Computed properties of Hf3Co4Si4 (Immm)

The starting structure is a calculated one from the Alexandria database (agm002241134).

The geometry is from r2SCAN (VASP, 450 eV cutoff) under symmetry constraints. Values from PBEsol (VASP) and the machine-learned potential MACE-MPA-0 follow a separate relaxation.

Computing times, on virtual CPUs of a shared Intel Xeon server
Method | k-points | One run
r2SCAN (VASP) | 8×8×8 | not given
r2SCAN (GPAW) | 8×8×8 | 23 min on 8 CPUs
PBEsol (VASP) | 8×8×8 | not given
OFR2 (VASP) | 8×8×8 | not given
MACE-MPA-0 | n/a | under 1 s on 1 CPU
One run is the wall time to compute the 11-atom cell from scratch, at fixed geometry with those k-points, plus any analysis of its bands, orbitals and charges, which differs between methods.

The properties listed below are for a state with no moment on Co. The density of states is a broadened average over interpolated bands, and can be 20% or more from the value at the Fermi level itself.

The crystal is orthorhombic (Immm). Its primitive cell in POSCAR format:
Hf3Co4Si4
1.0
-3.7333 0 0
0 6.4045 0
1.8666 -3.2022 -6.2597
Si Co Hf
4 4 3
Direct
0.5 0.6944 0
0.5 0.3056 0
0.7839 0.7839 0.5678
0.2161 0.2161 0.4322
0.6757 0.976 0.3514
0.3243 0.024 0.6486
0.6757 0.3754 0.3514
0.3243 0.6246 0.6486
0 0 0
0.1281 0.6281 0.2562
0.8719 0.3719 0.7438

At 0 K, MACE-MPA-0 finds no imaginary vibration in a supercell of 44 atoms.

Property | Method and value
Formation energy (eV/atom) | r2SCAN gives −0.759, PBEsol gives −0.884, MACE-MPA-0 gives −0.814
Volume per atom (Å³) | r2SCAN gives 13.61, PBEsol gives 13.48, MACE-MPA-0 gives 13.98
Bulk modulus (GPa) | MACE-MPA-0 gives 199
Density of states within 0.4 eV of E_F (states/eV per atom) | r2SCAN gives 0.60, PBEsol gives 0.65

It has no band gap in r2SCAN, and the states at the Fermi level are mainly Co d.